Computed properties of La2Pd2AlGa3Ge2 (C2)

This crystal was built from LaPdGa2Si (Imm2) by replacing Si by Ge, then replacing 25% of the Ga by Al in an ordered pattern.

We optimised the atoms and lattice with plane-wave r2SCAN in VASP, keeping the symmetry. For comparison we relaxed it with the machine-learned potential SevenNet-0.

Computing times, on virtual CPUs of a shared Intel Xeon server
Method | k-points | One run
r2SCAN (VASP) | 6×6×6 | not given
r2SCAN (GPAW) | 6×6×6 | 13 min on 8 CPUs
mBEEF (VASP) | 6×6×6 | not given
SevenNet-0 | n/a | under 1 s on 1 CPU
One run is the wall time to compute the 10-atom cell from scratch, at fixed geometry with those k-points, plus any analysis of its bands, orbitals and charges, which differs between methods.

The density of states is a broadened average over interpolated bands, and can be 20% or more from the value at the Fermi level itself.

The crystal is monoclinic, C2 (No. 5), with a = 6.059 Å, b = 10.733 Å, c = 6.035 Å, β = 91.8°. Its sites are Ge 2b (0, 0.8793, 1/2), 2a (0, 0.3952, 0); Al 2a (0, 0.6311, 0); Ga 2b (0, 0.1149, 1/2), 4c (0.234, 0.2472, 0.248); Pd 4c (0.240, 0.2535, 0.754); La 2a (0, 0.9980, 0), 2b (0, 0.5034, 1/2).

At 0 K, SevenNet-0 finds it unstable, with imaginary vibration at the zone centre (down to 51i cm⁻¹). Its r2SCAN energy of mixing from LaPdGa2Ge and LaPdAl2Ge in the Imm2 structure is +7 meV/atom.

Property | r2SCAN | SevenNet-0
Formation energy (eV/atom) | −0.776 | −0.727
Volume per atom (Å³) | 19.62 | 20.22
Density of states within 0.4 eV of E_F (states/eV per atom) | 0.25 | n/a

It has no band gap in r2SCAN.